TaFe2Rh (I4/mmm)

This crystal was built from CrFe2Rh (I4/mmm) by replacing Cr by Ta.

Our DFT code relaxed the cell in PBEsol, with our DFT code's soft PAW datasets, plane waves to 420 eV, Gaussian smearing of 0.1 eV. A copy was also relaxed with the hybrid HSEsol (our DFT code), the machine-learned potential MACE-MPA-0 and r2SCAN (our DFT code).

Computing times, on virtual CPUs of a shared AMD EPYC server
Method | k-points | One run
PBEsol (our DFT code) | 14×14×14 | 66 s on 1 CPU
r2SCAN (our DFT code) | 14×14×14 | 49 s on 1 CPU
HSEsol (our DFT code) | 11×11×11 | 38 s on 12 CPUs
MACE-MPA-0 | n/a | under 1 s on 1 CPU
PBEsol+DMFT (w2dynamics) | 18×18×18 | not given
One run is the wall time to compute the 4-atom cell from scratch, at fixed geometry with those k-points, plus any analysis of its bands, orbitals and charges, which differs between methods. DMFT's k-points and times are for primitive cells, which can have fewer atoms, and one run covers its bands and all the iterations of its loop.

The Fermi velocity is from interpolated bands, which at times puts it 10 to 20% too low. HSEsol tends to make a metal's bands too wide and its moments too large, so a GGA is often nearer to measurement. HSEsol is HSE06's screened hybrid on PBEsol in place of PBE. The density of states is a broadened average over interpolated bands, and can be 20% or more from the value at the Fermi level itself. The spins were started parallel, and another order may lie lower.

Property | PBEsol | HSEsol | MACE-MPA-0 | r2SCAN
Formation energy (eV/atom) | −0.154 | n/a | −0.164 | −0.159
Spin moment per atom (μB) | 1.06 | 1.27 | n/a | 1.22
Volume per atom (Å³) | 13.31 | 13.87 | 13.94 | 13.93
Bulk modulus (GPa) | 208 | n/a | 180 | 206
Density of states at E_F (states/eV per atom) | 0.99 | 0.35 | n/a | 0.52
Shear modulus (GPa) | 44 | n/a | 61 | 41
Highest phonon at Γ (cm⁻¹) | 277 | 280 | 181 | 276
Mean Fermi velocity (10⁵ m/s) | 2.8 | n/a | n/a | 4.1

It has no band gap in PBEsol, and the states at the Fermi level are mainly Fe d. It has none in HSEsol either. LDA in the program VASP disagrees on the density of states at E_F, giving 1.29 states/eV per atom. The hybrid HSE06 in our DFT code has no result, as its electronic state failed the program's own checks. Dynamical mean-field theory (PBEsol+DMFT in w2dynamics; U = 6.6 eV and J = 0.82 eV on Fe d; U = 4.5 eV and J = 0.67 eV on Rh d) describes the paramagnet at 600 K. Such results depend on U and J. The paramagnet is a metal whose quasiparticles are damped, so its mass enhancement is rough. It has a mass enhancement of 2.8 and unscreened d moments of up to 1.4 μB.

At 0 K, PBEsol finds no imaginary vibration at the zone centre, though MACE-MPA-0 finds a vibration that is very soft or unstable.

Tetragonal, I4/mmm (No. 139), with a = 3.673 Å, c = 7.892 Å
Ta 2a (0, 0, 0)
Fe 4d (0, 1/2, 1/4)
Rh 2b (0, 0, 1/2)